Relaxed structures: Sn4SiGe3

Biaxial strain was applied to Sn4SiGe3 in the (001) plane. Positive strain is tensile. Indices refer to the conventional cell of the ordered crystal (Cm). The atoms and the rest of the lattice relaxed, so that the only stress is the imposed one.

Sn4SiGe3 (Cm), relaxed in PBEsol (GPAW):
{"group": "Cm", "cell": {"a": 15.936, "b": 4.277, "c": 7.424, "beta": 117.44}, "sites": [["Ge", "2a", 0.2086, 0, 0.8604], ["Ge", "2a", 0.2275, 0.5, 0.4081], ["Ge", "2a", 0.2793, 0, 0.6153], ["Si", "2a", 0.0345, 0, 0.6986], ["Sn", "2a", 0.0429, 0.5, 0.2115], ["Sn", "2a", 0.2702, 0.5, 0.1002], ["Sn", "2a", 0.4669, 0.5, 0.3126], ["Sn", "2a", 0.47, 0, 0.7934]]}

Sn4SiGe3 (Cm), -3% biaxial strain in the (001) plane, relaxed in PBEsol (GPAW):
{"group": "Cm", "cell": {"a": 15.459, "b": 4.148, "c": 7.493, "beta": 115.84}, "sites": [["Ge", "2a", 0.2213, 0.5, 0.3879], ["Ge", "2a", 0.272, 0, 0.595], ["Ge", "2a", 0.2908, 0.5, 0.1418], ["Si", "2a", 0.4653, 0.5, 0.3016], ["Sn", "2a", 0.0309, 0.5, 0.2008], ["Sn", "2a", 0.0331, 0, 0.6782], ["Sn", "2a", 0.2295, 0, 0.902], ["Sn", "2a", 0.4571, 0, 0.7926]]}

Sn4SiGe3 (Cm), -1.5% biaxial strain in the (001) plane, relaxed in PBEsol (GPAW):
{"group": "Cm", "cell": {"a": 15.698, "b": 4.213, "c": 7.458, "beta": 116.65}, "sites": [["Ge", "2a", 0.2088, 0, 0.8596], ["Ge", "2a", 0.2278, 0.5, 0.4069], ["Ge", "2a", 0.279, 0, 0.6142], ["Si", "2a", 0.0345, 0, 0.698], ["Sn", "2a", 0.043, 0.5, 0.2091], ["Sn", "2a", 0.2703, 0.5, 0.0995], ["Sn", "2a", 0.467, 0.5, 0.3167], ["Sn", "2a", 0.4696, 0, 0.796]]}

Sn4SiGe3 (Cm), +1.5% biaxial strain in the (001) plane, relaxed in PBEsol (GPAW):
{"group": "Cm", "cell": {"a": 15.935, "b": 4.341, "c": 7.392, "beta": 116.58}, "sites": [["Ge", "2a", 0.2085, 0, 0.5558], ["Ge", "2a", 0.2272, 0.5, 0.0453], ["Ge", "2a", 0.2795, 0, 0.9432], ["Si", "2a", 0.0347, 0, 0.3698], ["Sn", "2a", 0.0428, 0.5, 0.8718], ["Sn", "2a", 0.2703, 0.5, 0.4397], ["Sn", "2a", 0.4669, 0.5, 0.6248], ["Sn", "2a", 0.4702, 0, 0.1497]]}

Sn4SiGe3 (Cm), +3% biaxial strain in the (001) plane, relaxed in PBEsol (GPAW):
{"group": "Cm", "cell": {"a": 15.859, "b": 4.405, "c": 7.363, "beta": 115.21}, "sites": [["Ge", "2a", 0.2085, 0, 0.5551], ["Ge", "2a", 0.2268, 0.5, 0.0442], ["Ge", "2a", 0.2795, 0, 0.9432], ["Si", "2a", 0.035, 0, 0.3686], ["Sn", "2a", 0.0427, 0.5, 0.869], ["Sn", "2a", 0.2704, 0.5, 0.4396], ["Sn", "2a", 0.4669, 0.5, 0.6279], ["Sn", "2a", 0.4703, 0, 0.1525]]}

Sn4SiGe3 (Cm), +3% biaxial strain in the (001) plane, other dimensions held, relaxed in PBEsol (GPAW):
{"group": "Cm", "cell": {"a": 16.167, "b": 4.405, "c": 7.471, "beta": 116.45}, "sites": [["Ge", "2a", 0.2088, 0, 0.5553], ["Ge", "2a", 0.2261, 0.5, 0.0446], ["Ge", "2a", 0.2792, 0, 0.9437], ["Si", "2a", 0.0352, 0, 0.3701], ["Sn", "2a", 0.0422, 0.5, 0.8708], ["Sn", "2a", 0.2709, 0.5, 0.4401], ["Sn", "2a", 0.4674, 0.5, 0.6251], ["Sn", "2a", 0.4703, 0, 0.1503]]}
